Relaxed structures: Si3C2Ge

Hydrostatic pressure was applied to Si3C2Ge. The atoms and the lattice relaxed at each pressure.

Si3C2Ge (P3m1), unstable to distortion according to a learned potential, relaxed in PBEsol:
{"group": "P3m1", "cell": {"a": 3.051, "c": 19.311}, "sites": [["C", "1a", 0, 0, 0.5543], ["C", "1a", 0, 0, 0.9458], ["C", "1b", "1/3", "2/3", 0.6851], ["C", "1c", "2/3", "1/3", 0.8158], ["Ge", "1b", "1/3", "2/3", 0.1501], ["Ge", "1c", "2/3", "1/3", 0.3944], ["Si", "1a", 0, 0, 0.044], ["Si", "1a", 0, 0, 0.6526], ["Si", "1b", "1/3", "2/3", 0.289], ["Si", "1b", "1/3", "2/3", 0.783], ["Si", "1c", "2/3", "1/3", 0.5224], ["Si", "1c", "2/3", "1/3", 0.9135]]}

Si3C2Ge (P3m1), at 5 GPa, relaxed in PBEsol:
{"group": "P3m1", "cell": {"a": 3.018, "c": 19.086}, "sites": [["C", "1a", 0, 0, 0.5532], ["C", "1a", 0, 0, 0.9471], ["C", "1b", "1/3", "2/3", 0.6848], ["C", "1c", "2/3", "1/3", 0.8162], ["Ge", "1b", "1/3", "2/3", 0.1518], ["Ge", "1c", "2/3", "1/3", 0.3934], ["Si", "1a", 0, 0, 0.0456], ["Si", "1a", 0, 0, 0.6519], ["Si", "1b", "1/3", "2/3", 0.288], ["Si", "1b", "1/3", "2/3", 0.783], ["Si", "1c", "2/3", "1/3", 0.5208], ["Si", "1c", "2/3", "1/3", 0.9143]]}

Si3C2Ge (P3m1), at 5 GPa, relaxed in r2SCAN:
{"group": "P3m1", "cell": {"a": 3.025, "c": 19.109}, "sites": [["C", "1a", 0, 0, 0.5535], ["C", "1a", 0, 0, 0.9464], ["C", "1b", "1/3", "2/3", 0.6848], ["C", "1c", "2/3", "1/3", 0.8159], ["Ge", "1b", "1/3", "2/3", 0.1509], ["Ge", "1c", "2/3", "1/3", 0.3939], ["Si", "1a", 0, 0, 0.0451], ["Si", "1a", 0, 0, 0.6521], ["Si", "1b", "1/3", "2/3", 0.289], ["Si", "1b", "1/3", "2/3", 0.783], ["Si", "1c", "2/3", "1/3", 0.5213], ["Si", "1c", "2/3", "1/3", 0.914]]}

Si3C2Ge (P3m1), at 10 GPa, relaxed in PBEsol:
{"group": "P3m1", "cell": {"a": 2.988, "c": 18.901}, "sites": [["C", "1a", 0, 0, 0.5525], ["C", "1a", 0, 0, 0.9481], ["C", "1b", "1/3", "2/3", 0.6846], ["C", "1c", "2/3", "1/3", 0.8166], ["Ge", "1b", "1/3", "2/3", 0.1527], ["Ge", "1c", "2/3", "1/3", 0.3926], ["Si", "1a", 0, 0, 0.0467], ["Si", "1a", 0, 0, 0.6513], ["Si", "1b", "1/3", "2/3", 0.2873], ["Si", "1b", "1/3", "2/3", 0.783], ["Si", "1c", "2/3", "1/3", 0.5197], ["Si", "1c", "2/3", "1/3", 0.9149]]}

Si3C2Ge (P3m1), at 10 GPa, relaxed in r2SCAN:
{"group": "P3m1", "cell": {"a": 2.996, "c": 18.912}, "sites": [["C", "1a", 0, 0, 0.5527], ["C", "1a", 0, 0, 0.9475], ["C", "1b", "1/3", "2/3", 0.6845], ["C", "1c", "2/3", "1/3", 0.8163], ["Ge", "1b", "1/3", "2/3", 0.1522], ["Ge", "1c", "2/3", "1/3", 0.393], ["Si", "1a", 0, 0, 0.0463], ["Si", "1a", 0, 0, 0.6515], ["Si", "1b", "1/3", "2/3", 0.2881], ["Si", "1b", "1/3", "2/3", 0.7831], ["Si", "1c", "2/3", "1/3", 0.5201], ["Si", "1c", "2/3", "1/3", 0.9147]]}

Si3C2Ge (P3m1), at 15 GPa, relaxed in PBEsol:
{"group": "P3m1", "cell": {"a": 2.96, "c": 18.749}, "sites": [["C", "1a", 0, 0, 0.5519], ["C", "1a", 0, 0, 0.9489], ["C", "1b", "1/3", "2/3", 0.6844], ["C", "1c", "2/3", "1/3", 0.8169], ["Ge", "1b", "1/3", "2/3", 0.1536], ["Ge", "1c", "2/3", "1/3", 0.392], ["Si", "1a", 0, 0, 0.0475], ["Si", "1a", 0, 0, 0.6509], ["Si", "1b", "1/3", "2/3", 0.2868], ["Si", "1b", "1/3", "2/3", 0.783], ["Si", "1c", "2/3", "1/3", 0.5188], ["Si", "1c", "2/3", "1/3", 0.9153]]}

Si3C2Ge (P3m1), at 15 GPa, relaxed in r2SCAN:
{"group": "P3m1", "cell": {"a": 2.97, "c": 18.738}, "sites": [["C", "1a", 0, 0, 0.5519], ["C", "1a", 0, 0, 0.9484], ["C", "1b", "1/3", "2/3", 0.6843], ["C", "1c", "2/3", "1/3", 0.8167], ["Ge", "1b", "1/3", "2/3", 0.1531], ["Ge", "1c", "2/3", "1/3", 0.3921], ["Si", "1a", 0, 0, 0.0474], ["Si", "1a", 0, 0, 0.651], ["Si", "1b", "1/3", "2/3", 0.2876], ["Si", "1b", "1/3", "2/3", 0.7831], ["Si", "1c", "2/3", "1/3", 0.519], ["Si", "1c", "2/3", "1/3", 0.9153]]}

Si3C2Ge (P3m1), at 20 GPa, relaxed in PBEsol:
{"group": "P3m1", "cell": {"a": 2.937, "c": 18.597}, "sites": [["C", "1a", 0, 0, 0.5513], ["C", "1a", 0, 0, 0.9497], ["C", "1b", "1/3", "2/3", 0.6843], ["C", "1c", "2/3", "1/3", 0.8172], ["Ge", "1b", "1/3", "2/3", 0.1542], ["Ge", "1c", "2/3", "1/3", 0.3914], ["Si", "1a", 0, 0, 0.0485], ["Si", "1a", 0, 0, 0.6504], ["Si", "1b", "1/3", "2/3", 0.2864], ["Si", "1b", "1/3", "2/3", 0.783], ["Si", "1c", "2/3", "1/3", 0.5178], ["Si", "1c", "2/3", "1/3", 0.9158]]}

Si3C2Ge (P3m1), at 20 GPa, relaxed in r2SCAN:
{"group": "P3m1", "cell": {"a": 2.946, "c": 18.585}, "sites": [["C", "1a", 0, 0, 0.5512], ["C", "1a", 0, 0, 0.9493], ["C", "1b", "1/3", "2/3", 0.6842], ["C", "1c", "2/3", "1/3", 0.817], ["Ge", "1b", "1/3", "2/3", 0.1539], ["Ge", "1c", "2/3", "1/3", 0.3913], ["Si", "1a", 0, 0, 0.0484], ["Si", "1a", 0, 0, 0.6506], ["Si", "1b", "1/3", "2/3", 0.2872], ["Si", "1b", "1/3", "2/3", 0.7831], ["Si", "1c", "2/3", "1/3", 0.518], ["Si", "1c", "2/3", "1/3", 0.9158]]}
